Relaxed structures: InAlSb2

In InAlSb2 at 8 GPa, every Sb atom was replaced by N or P. Each began in the structure of InAlSb2, and the atoms and the lattice relaxed at 8 GPa within its symmetry.

InAlSb2 (R3m), at 8 GPa, relaxed in r2SCAN+D4 (VASP):
{"group": "R3m", "cell": {"a": 4.307, "c": 21.142}, "sites": [["Al", "3a", 0, 0, 0.6261], ["In", "3a", 0, 0, 0.1236], ["Sb", "3a", 0, 0, 0.505], ["Sb", "3a", 0, 0, 0.9953]]}

InAlSb2 (R3m), at 8 GPa, relaxed in PBE (SIESTA):
{"group": "R3m", "cell": {"a": 4.351, "c": 21.371}, "sites": [["Al", "3a", 0, 0, 0.3738], ["In", "3a", 0, 0, 0.8765], ["Sb", "3a", 0, 0, 0.005], ["Sb", "3a", 0, 0, 0.4946]]}

InAlN2 (R3m), at 8 GPa, relaxed in PBE (SIESTA):
{"group": "R3m", "cell": {"a": 3.286, "c": 16.388}, "sites": [["Al", "3a", 0, 0, 0.3755], ["In", "3a", 0, 0, 0.8767], ["N", "3a", 0, 0, 0.0094], ["N", "3a", 0, 0, 0.4884]]}

InAlP2 (R3m), at 8 GPa, relaxed in r2SCAN+D4 (VASP):
{"group": "R3m", "cell": {"a": 3.893, "c": 19.143}, "sites": [["Al", "3a", 0, 0, 0.6258], ["In", "3a", 0, 0, 0.1236], ["P", "3a", 0, 0, 0.5063], ["P", "3a", 0, 0, 0.9943]]}

InAlP2 (R3m), at 8 GPa, relaxed in PBE (SIESTA):
{"group": "R3m", "cell": {"a": 3.936, "c": 19.359}, "sites": [["Al", "3a", 0, 0, 0.6259], ["In", "3a", 0, 0, 0.1236], ["P", "3a", 0, 0, 0.5065], ["P", "3a", 0, 0, 0.994]]}
